Relaxed structures: CoNi2Al3

In CoNi2Al3, one Co atom in 6 was replaced by Cu, Zn or Ga. All runs used one cell of 36 atoms, in which the atoms and the lattice relaxed.

CoNi2Al3 (P-3m1), relaxed in PBEsol (VASP):
{"group": "P-3m1", "cell": {"a": 4.031, "c": 4.942}, "sites": [["Al", "1b", 0, 0, 0.5], ["Al", "2d", "1/3", "2/3", 0.8349], ["Co", "1a", 0, 0, 0], ["Ni", "2d", "1/3", "2/3", 0.3294]]}

Cu substituting for Co in CoNi2Al3 (P-3m1), 1 in 6, relaxed in PBEsol (VASP):
{"group": "P-31m", "cell": {"a": 6.999, "c": 9.906}, "sites": [["Al", "2e", 0, 0, 0.2541], ["Al", "4h", "1/3", "2/3", 0.2504], ["Al", "6k", 0, 0.3342, 0.5825], ["Al", "6k", 0, 0.3393, 0.0842], ["Co", "1b", 0, 0, 0.5], ["Co", "2c", "1/3", "2/3", 0], ["Co", "2d", "1/3", "2/3", 0.5], ["Cu", "1a", 0, 0, 0], ["Ni", "6k", 0, 0.3316, 0.8349], ["Ni", "6k", 0, 0.332, 0.3356]]}

Zn substituting for Co in CoNi2Al3 (P-3m1), 1 in 6, relaxed in PBEsol (VASP):
{"group": "P-31m", "cell": {"a": 7.014, "c": 9.929}, "sites": [["Al", "2e", 0, 0, 0.2583], ["Al", "4h", "1/3", "2/3", 0.2508], ["Al", "6k", 0, 0.3345, 0.5825], ["Al", "6k", 0, 0.3451, 0.0862], ["Co", "1b", 0, 0, 0.5], ["Co", "2c", "1/3", "2/3", 0], ["Co", "2d", "1/3", "2/3", 0.5], ["Ni", "6k", 0, 0.3276, 0.8358], ["Ni", "6k", 0, 0.3322, 0.3362], ["Zn", "1a", 0, 0, 0]]}

Ga substituting for Co in CoNi2Al3 (P-3m1), 1 in 6, relaxed in PBEsol (VASP):
{"group": "P-31m", "cell": {"a": 7.025, "c": 9.941}, "sites": [["Al", "2e", 0, 0, 0.2609], ["Al", "4h", "1/3", "2/3", 0.2512], ["Al", "6k", 0, 0.3349, 0.5826], ["Al", "6k", 0, 0.3487, 0.0874], ["Co", "1b", 0, 0, 0.5], ["Co", "2c", "1/3", "2/3", 0], ["Co", "2d", "1/3", "2/3", 0.5], ["Ga", "1a", 0, 0, 0], ["Ni", "6k", 0, 0.3249, 0.8365], ["Ni", "6k", 0, 0.3318, 0.3366]]}
